Relaxed structures: CaCrO4

Films of CaCrO4 with (110) faces were cut to different thicknesses. Each has the bulk's composition, and bare surfaces. The in-plane lattice was held at the bulk's, and all atoms relaxed.

The (110) surface of CaCrO4 (I41/amd), 13.0 Å film, relaxed in PBE (doubtful):
30
Lattice="6.0689 0 0 -2.7944 5.3873 0 0 0 25.2276" pbc="T T F"
O 1.263 0.523 6.461
O 2.012 4.864 6.461
Cr 0 0 7.366
Ca 1.637 2.694 7.571
O -0.353 1.357 8.295
O 3.627 4.03 8.295
O 2.752 1.346 9.114
O 0.523 4.041 9.114
Cr 3.034 0 10.037
Ca -1.397 2.694 9.984
O 4.344 0.382 10.963
O -1.07 5.006 10.963
O 0.323 2.314 11.683
O 2.952 3.073 11.683
Ca 0 0 12.614
Cr 1.637 2.694 12.614
O 1.906 1.352 13.544
O 1.369 4.035 13.544
O 4.936 1.355 14.265
O -1.661 4.032 14.265
Ca 3.034 0 15.244
Cr -1.397 2.694 15.191
O 3.347 2.325 16.114
O -0.072 3.062 16.114
O 1.367 0.312 16.933
O 1.907 5.075 16.933
Ca 1.637 2.694 17.656
Cr 0 0 17.862
O -0.117 1.362 18.766
O 3.392 4.025 18.766
